Relaxed structures: KTaO3

In KTaO3, one K atom in 8 was replaced by Na, Ca or Sr. All runs used one cell of 40 atoms, in which the atoms and the lattice relaxed.

KTaO3 (Pm-3m), relaxed in r2SCAN+D3(BJ)-ATM:
{"group": "Pm-3m", "cell": {"a": 3.984}, "sites": [["K", "1a", 0, 0, 0], ["O", "3c", 0, 0.5, 0.5], ["Ta", "1b", 0.5, 0.5, 0.5]]}

Na substituting for K in KTaO3 (Pm-3m), 1 in 8, relaxed in r2SCAN:
{"group": "Pm-3m", "cell": {"a": 7.969}, "sites": [["K", "1b", 0.5, 0.5, 0.5], ["K", "3c", 0, 0.5, 0.5], ["K", "3d", 0, 0, 0.5], ["Na", "1a", 0, 0, 0], ["O", "12i", 0, 0.2483, 0.2483], ["O", "12j", 0.2493, 0.2493, 0.5], ["Ta", "8g", 0.2494, 0.2494, 0.2494]]}

Na substituting for K in KTaO3 (Pm-3m), 1 in 8, relaxed in PBEsol:
{"group": "Pm-3m", "cell": {"a": 7.961}, "sites": [["K", "1b", 0.5, 0.5, 0.5], ["K", "3c", 0, 0.5, 0.5], ["K", "3d", 0, 0, 0.5], ["Na", "1a", 0, 0, 0], ["O", "12i", 0, 0.2485, 0.2485], ["O", "12j", 0.2494, 0.2494, 0.5], ["Ta", "8g", 0.2495, 0.2495, 0.2495]]}

Na substituting for K in KTaO3 (Pm-3m), 1 in 8, relaxed in r2SCAN+D3(BJ)-ATM:
{"group": "Pm-3m", "cell": {"a": 7.956}, "sites": [["K", "1b", 0.5, 0.5, 0.5], ["K", "3c", 0, 0.5, 0.5], ["K", "3d", 0, 0, 0.5], ["Na", "1a", 0, 0, 0], ["O", "12i", 0, 0.2483, 0.2483], ["O", "12j", 0.2493, 0.2493, 0.5], ["Ta", "8g", 0.2494, 0.2494, 0.2494]]}

Ca substituting for K in KTaO3 (Pm-3m), 1 in 8, relaxed in r2SCAN:
{"group": "Pm-3m", "cell": {"a": 7.977}, "sites": [["Ca", "1a", 0, 0, 0], ["K", "1b", 0.5, 0.5, 0.5], ["K", "3c", 0, 0.5, 0.5], ["K", "3d", 0, 0, 0.5], ["O", "12i", 0, 0.2441, 0.2441], ["O", "12j", 0.2487, 0.2487, 0.5], ["Ta", "8g", 0.2502, 0.2502, 0.2502]]}

Ca substituting for K in KTaO3 (Pm-3m), 1 in 8, relaxed in PBEsol:
{"group": "Pm-3m", "cell": {"a": 7.966}, "sites": [["Ca", "1a", 0, 0, 0], ["K", "1b", 0.5, 0.5, 0.5], ["K", "3c", 0, 0.5, 0.5], ["K", "3d", 0, 0, 0.5], ["O", "12i", 0, 0.2441, 0.2441], ["O", "12j", 0.2486, 0.2486, 0.5], ["Ta", "8g", 0.2502, 0.2502, 0.2502]]}

Ca substituting for K in KTaO3 (Pm-3m), 1 in 8, relaxed in r2SCAN+D3(BJ)-ATM:
{"group": "Pm-3m", "cell": {"a": 7.964}, "sites": [["Ca", "1a", 0, 0, 0], ["K", "1b", 0.5, 0.5, 0.5], ["K", "3c", 0, 0.5, 0.5], ["K", "3d", 0, 0, 0.5], ["O", "12i", 0, 0.2441, 0.2441], ["O", "12j", 0.2487, 0.2487, 0.5], ["Ta", "8g", 0.2502, 0.2502, 0.2502]]}

Sr substituting for K in KTaO3 (Pm-3m), 1 in 8, relaxed in r2SCAN:
{"group": "Pm-3m", "cell": {"a": 7.989}, "sites": [["K", "1b", 0.5, 0.5, 0.5], ["K", "3c", 0, 0.5, 0.5], ["K", "3d", 0, 0, 0.5], ["O", "12i", 0, 0.2458, 0.2458], ["O", "12j", 0.2493, 0.2493, 0.5], ["Sr", "1a", 0, 0, 0], ["Ta", "8g", 0.2508, 0.2508, 0.2508]]}

Sr substituting for K in KTaO3 (Pm-3m), 1 in 8, relaxed in PBEsol:
{"group": "Pm-3m", "cell": {"a": 7.976}, "sites": [["K", "1b", 0.5, 0.5, 0.5], ["K", "3c", 0, 0.5, 0.5], ["K", "3d", 0, 0, 0.5], ["O", "12i", 0, 0.2456, 0.2456], ["O", "12j", 0.2492, 0.2492, 0.5], ["Sr", "1a", 0, 0, 0], ["Ta", "8g", 0.2507, 0.2507, 0.2507]]}

Sr substituting for K in KTaO3 (Pm-3m), 1 in 8, relaxed in r2SCAN+D3(BJ)-ATM:
{"group": "Pm-3m", "cell": {"a": 7.975}, "sites": [["K", "1b", 0.5, 0.5, 0.5], ["K", "3c", 0, 0.5, 0.5], ["K", "3d", 0, 0, 0.5], ["O", "12i", 0, 0.2458, 0.2458], ["O", "12j", 0.2493, 0.2493, 0.5], ["Sr", "1a", 0, 0, 0], ["Ta", "8g", 0.2508, 0.2508, 0.2508]]}
